Relaxed structures: FeTa2O6

In FeTa2O6, the spins of the Fe atoms were started parallel, alternating in sign from one plane of Fe to the next, or absent. The atoms, the lattice and the sizes of the moments relaxed in each state.

FeTa2O6 (P42/mnm), spins ferromagnetic, relaxed in r2SCAN (VASP):
{"group": "P4_2/mnm", "cell": {"a": 4.773, "c": 9.147}, "sites": [["Fe", "2a", 0, 0, 0], ["O", "4g", 0.1906, 0.1906, 0.5], ["O", "8j", 0.2065, 0.2065, 0.1779], ["Ta", "4e", 0, 0, 0.3301]]}

FeTa2O6 (P42/mnm), spins ferromagnetic, relaxed in PBEsol (GPAW):
{"group": "P4_2/mnm", "cell": {"a": 4.787, "c": 9.017}, "sites": [["Fe", "2a", 0, 0, 0], ["O", "4g", 0.1922, 0.1922, 0.5], ["O", "8j", 0.2069, 0.2069, 0.1755], ["Ta", "4e", 0, 0, 0.3295]]}

FeTa2O6 (P42/mnm), spins alternating (001) planes, relaxed in r2SCAN (VASP):
{"group": "P4_2/mnm", "cell": {"a": 4.773, "c": 9.153}, "sites": [["Fe", "2a", 0, 0, 0], ["O", "4g", 0.1905, 0.1905, 0.5], ["O", "8j", 0.2064, 0.2064, 0.178], ["Ta", "4e", 0, 0, 0.3301]]}

FeTa2O6 (P42/mnm), spins alternating (001) planes, relaxed in PBEsol (GPAW):
{"group": "P4_2/mnm", "cell": {"a": 4.788, "c": 9.021}, "sites": [["Fe", "2a", 0, 0, 0], ["O", "4g", 0.1918, 0.1918, 0.5], ["O", "8j", 0.2071, 0.2071, 0.1757], ["Ta", "4e", 0, 0, 0.3292]]}

FeTa2O6 (P42/mnm), no spin, relaxed in r2SCAN (VASP):
{"group": "P4_2/mnm", "cell": {"a": 4.73, "c": 8.861}, "sites": [["Fe", "2a", 0, 0, 0], ["O", "4g", 0.1952, 0.1952, 0.5], ["O", "8j", 0.2018, 0.2018, 0.1667], ["Ta", "4e", 0, 0, 0.3282]]}

FeTa2O6 (P42/mnm), no spin, relaxed in PBEsol (GPAW):
{"group": "P4_2/mnm", "cell": {"a": 4.736, "c": 8.688}, "sites": [["Fe", "2a", 0, 0, 0], ["O", "4g", 0.1991, 0.1991, 0.5], ["O", "8j", 0.203, 0.203, 0.1624], ["Ta", "4e", 0, 0, 0.3264]]}
